Relaxed structures: Ti4SnTe8

One point defect at a time was put into Ti4SnTe8: Te-on-Ti antisite; Te vacancy (3-fold site); Ti-on-Te antisite (3-fold site). The perfect cell has 26 atoms. Its lattice was held, and the atoms relaxed.

Ti4SnTe8 (I-4m2), spin-polarized, relaxed in r2SCAN:
{"group": "I-4m2", "cell": {"a": 8.137, "c": 11.507}, "sites": [["Sn", "2a", 0, 0, 0], ["Te", "8i", 0, 0.2565, 0.3717], ["Te", "8i", 0, 0.2823, 0.8588], ["Ti", "8i", 0, 0.2128, 0.6062]]}

Ti4SnTe8 (started in I-4m2), spin-polarized, relaxed in PBEsol:
{"group": "F-43m", "cell": {"a": 11.241}, "sites": [["Sn", "4a", 0, 0, 0], ["Te", "16e", 0.1331, 0.1331, 0.6331], ["Te", "16e", 0.1425, 0.1425, 0.1425], ["Ti", "16e", 0.1028, 0.1028, 0.3972]]}

A neutral Te-on-Ti antisite in Ti4SnTe8 (I-4m2), 26-atom cell, spin-polarized, relaxed in r2SCAN:
26
Lattice="0 -5.7536 -5.7536 0 -5.7536 5.7536 -11.5072 0 0" pbc="T T T"
Te -7.154 -4.225 -3.713
Te -7.463 -7.295 -1.724
Te -4.105 -4.097 -1.656
Te -1.496 -7.189 -1.552
Te -10.134 -4.285 -1.468
Te -7.154 -2.04 -1.528
Ti -10.282 -7.051 -1.291
Ti -1.293 -4.537 -1.217
Sn -5.901 -5.652 -0.102
Ti -1.203 -6.895 1.141
Ti -4.571 -10.187 1.164
Ti -7.091 -1.154 1.154
Ti -10.282 -4.462 1.297
Te -10.015 -7.188 1.435
Te -1.496 -4.202 1.435
Te -4.188 -7.275 1.522
Te -7.463 -4.03 1.541
Te -9.951 -1.513 1.513
Te -4.35 -1.46 1.46
Te -1.675 -9.802 1.704
Te -1.675 -7.457 4.048
Te -10.046 -4.115 4.115
Ti -4.571 -6.917 4.433
Te -3.462 -4.419 4.419
Te -6.58 -4.97 4.97
Sn -0.239 -5.669 5.669

A neutral Te-on-Ti antisite in Ti4SnTe8 (I-4m2), 26-atom cell, spin-polarized, relaxed in PBEsol:
26
Lattice="0 -5.6204 -5.6204 0 -5.6204 5.6204 -11.2407 0 0" pbc="T T T"
Te -1.623 -3.978 -3.916
Te -7.023 -4.122 -3.632
Te -7.348 -7.101 -1.706
Te -3.987 -4.018 -1.602
Te -1.623 -1.705 -1.643
Te -1.526 -7.084 -1.525
Te -9.855 -4.093 -1.528
Te -7.023 -1.988 -1.498
Ti -10.107 -6.778 -1.206
Ti -1.206 -4.476 -1.144
Sn -5.756 -5.544 -0.077
Ti -1.169 -6.764 1.144
Ti -6.929 -1.09 1.09
Ti -4.457 -9.983 1.158
Ti -10.107 -4.414 1.158
Te -9.727 -7.075 1.455
Te -4.053 -7.139 1.519
Te -1.526 -4.095 1.464
Te -7.348 -3.914 1.481
Te -9.757 -1.49 1.49
Te -4.244 -1.492 1.492
Te -9.797 -3.936 3.936
Ti -4.457 -6.779 4.362
Te -3.269 -4.352 4.352
Te -6.391 -4.758 4.758
Sn -0.202 -5.478 5.478

A neutral Te vacancy (3-fold site) in Ti4SnTe8 (I-4m2), 26-atom cell, spin-polarized, relaxed in r2SCAN:
25
Lattice="0 -5.7536 -5.7536 0 -5.7536 5.7536 -11.5072 0 0" pbc="T T T"
Ti -4.59 -4.754 -4.577
Te -1.677 -4.252 -4.128
Te -7.302 -7.315 -1.686
Te -4.143 -4.16 -1.593
Te -10.011 -4.208 -1.545
Te -1.677 -1.625 -1.501
Te -1.5 -7.252 -1.428
Ti -10.3 -6.891 -1.254
Ti -1.169 -4.556 -1.198
Ti -4.59 -1.177 -0.999
Sn -5.697 -5.802 0.048
Ti -10.3 -4.5 1.137
Ti -6.742 -1.144 1.144
Ti -1.359 -7.08 1.326
Te -7.251 -9.986 1.407
Te -10.101 -7.206 1.452
Te -1.5 -4.326 1.498
Te -7.302 -4.068 1.562
Te -9.82 -1.592 1.592
Te -4.186 -7.461 1.708
Te -9.886 -4.068 4.068
Te -7.251 -7.161 4.233
Te -4.31 -4.265 4.265
Ti -7.014 -4.469 4.469
Sn -11.444 -5.73 5.73

A neutral Te vacancy (3-fold site) in Ti4SnTe8 (I-4m2), 26-atom cell, spin-polarized, relaxed in PBEsol:
25
Lattice="0 -5.6204 -5.6204 0 -5.6204 5.6204 -11.2407 0 0" pbc="T T T"
Ti -4.478 -4.629 -4.476
Te -1.627 -4.062 -4.03
Te -7.184 -7.188 -1.639
Te -4.054 -4.052 -1.569
Te -1.627 -1.59 -1.558
Te -1.521 -7.111 -1.506
Te -9.765 -4.105 -1.515
Ti -10.098 -6.758 -1.181
Ti -1.177 -4.461 -1.159
Ti -4.478 -1.144 -0.992
Sn -11.204 -0.001 0.001
Sn -5.589 -5.685 0.065
Ti -10.098 -4.439 1.137
Ti -6.604 -1.125 1.125
Ti -1.198 -6.779 1.158
Te -7.115 -9.727 1.443
Te -9.773 -7.097 1.476
Te -1.521 -4.115 1.491
Te -7.184 -3.982 1.567
Te -9.588 -1.593 1.593
Te -4.015 -7.289 1.669
Te -9.65 -3.991 3.991
Te -7.115 -7.063 4.107
Te -4.163 -4.12 4.12
Ti -6.8 -4.426 4.426

A neutral Ti-on-Te antisite (3-fold site) in Ti4SnTe8 (I-4m2), 26-atom cell, spin-polarized, relaxed in r2SCAN:
26
Lattice="0 -5.7536 -5.7536 0 -5.7536 5.7536 -11.5072 0 0" pbc="T T T"
Ti -4.533 -4.803 -4.562
Te -7.295 -7.342 -1.69
Te -1.652 -7.16 -1.609
Te -4.202 -4.152 -1.602
Te -10.063 -4.24 -1.514
Ti -10.397 -6.974 -1.38
Ti -1.245 -4.479 -1.275
Ti -4.533 -1.191 -0.95
Sn -5.732 -5.818 0.064
Ti -1.38 -6.901 1.147
Ti -10.397 -4.373 1.22
Ti -6.591 -1.182 1.182
Te -7.209 -10.022 1.437
Te -10.171 -7.116 1.363
Te -1.652 -4.145 1.407
Te -1.688 -9.891 1.566
Te -7.295 -4.063 1.588
Te -9.783 -1.552 1.552
Te -4.187 -7.455 1.702
Ti -3.715 -2.12 2.12
Te -1.688 -7.319 4.137
Te -9.899 -4.107 4.107
Te -4.327 -4.233 4.233
Te -7.209 -7.191 4.269
Ti -7 -4.514 4.514
Sn -11.505 -5.743 5.743

A neutral Ti-on-Te antisite (3-fold site) in Ti4SnTe8 (I-4m2), 26-atom cell, spin-polarized, relaxed in PBEsol (doubtful: this method may have relaxed the cell to another structure than the given one):
26
Lattice="0 -5.6204 -5.6204 0 -5.6204 5.6204 -11.2407 0 0" pbc="T T T"
Ti -4.401 -4.648 -4.431
Te -7.071 -4.174 -4.155
Te -7.214 -7.2 -1.606
Te -1.609 -7.039 -1.603
Te -4.049 -4.045 -1.576
Te -9.762 -4.092 -1.528
Te -7.071 -1.466 -1.446
Ti -10.161 -6.743 -1.211
Ti -1.185 -4.404 -1.216
Ti -4.401 -1.189 -0.972
Sn -11.205 -0.014 0.014
Sn -5.593 -5.683 0.063
Ti -1.258 -6.709 1.089
Ti -10.161 -4.409 1.122
Ti -6.507 -1.215 1.215
Te -9.836 -7.068 1.448
Te -1.609 -4.017 1.419
Te -1.619 -9.633 1.555
Te -7.214 -4.015 1.58
Te -9.581 -1.596 1.596
Te -4.022 -7.287 1.666
Ti -3.846 -1.668 1.668
Te -1.619 -7.175 4.013
Te -9.691 -3.987 3.987
Te -4.221 -4.106 4.106
Ti -6.847 -4.445 4.445
